Relaxed structures: SnPtSe4

One point defect at a time was put into SnPtSe4: Pt-on-Se antisite (next to 3 Sn); Sn vacancy; Se-on-Pt antisite. The perfect cell has 24 atoms. Its lattice was held, and the atoms relaxed.

SnPtSe4 (P-3m1), relaxed in rev-vdW-DF2 (VASP):
{"group": "P-3m1", "cell": {"a": 3.826, "c": 11.038}, "sites": [["Pt", "1a", 0, 0, 0], ["Se", "2d", "1/3", "2/3", 0.3532], ["Se", "2d", "1/3", "2/3", 0.885], ["Sn", "1b", 0, 0, 0.5]]}

A neutral Pt-on-Se antisite (next to 3 Sn) in SnPtSe4 (P-3m1), 24-atom cell, relaxed in rev-vdW-DF2 (VASP):
{"group": "P3m1", "cell": {"a": 7.651, "c": 11.038}, "sites": [["Pt", "1a", 0, 0, 0.3338], ["Pt", "1c", "2/3", "1/3", 0.0216], ["Pt", "3d", 0.1664, 0.3328, 0.0093], ["Se", "1a", 0, 0, 0.8926], ["Se", "1b", "1/3", "2/3", 0.1246], ["Se", "1b", "1/3", "2/3", 0.6227], ["Se", "3d", 0.3167, 0.1583, 0.1312], ["Se", "3d", 0.3301, 0.1651, 0.6385], ["Se", "3d", 0.5032, 0.0064, 0.3425], ["Se", "3d", 0.5033, 0.0065, 0.8985], ["Sn", "1c", "2/3", "1/3", 0.4959], ["Sn", "3d", 0.1598, 0.3195, 0.4829]]}

A neutral Sn vacancy in SnPtSe4 (P-3m1), 24-atom cell, relaxed in rev-vdW-DF2 (VASP):
23
Lattice="7.6513 0 0 -3.8256 6.6262 0 0 0 11.0378" pbc="T T T"
Pt 0.001 0.008 0.019
Pt 5.721 3.319 0.057
Se 1.907 5.486 1.238
Se 0.015 2.245 1.266
Se -1.906 5.55 1.283
Se 3.946 2.069 1.503
Se 5.296 1.188 3.599
Se 0.065 4.613 3.947
Se 4.102 4.804 3.964
Se 1.423 1.29 4.491
Sn -1.798 3.257 5.371
Sn 2.245 3.71 5.389
Sn -0.121 6.609 5.833
Se -0.053 1.374 6.376
Se 3.92 2.303 7.147
Se 1.816 5.424 7.307
Se -1.847 5.244 7.394
Se -0.165 4.468 9.625
Se 1.92 1.142 9.799
Se 5.763 1.129 9.778
Se 3.787 4.388 9.844
Pt 1.872 3.326 11.035
Pt 0.004 6.622 11.028

A neutral Se-on-Pt antisite in SnPtSe4 (P-3m1), 24-atom cell, relaxed in rev-vdW-DF2 (VASP):
{"group": "P-3m1", "cell": {"a": 7.651, "c": 11.038}, "sites": [["Pt", "3e", 0, 0.5, 0], ["Se", "1a", 0, 0, 0], ["Se", "2d", "1/3", "2/3", 0.352], ["Se", "2d", "1/3", "2/3", 0.8841], ["Se", "6i", 0.1671, 0.3343, 0.6471], ["Se", "6i", 0.1755, 0.3509, 0.1239], ["Sn", "1b", 0, 0, 0.5], ["Sn", "3f", 0, 0.5, 0.5]]}
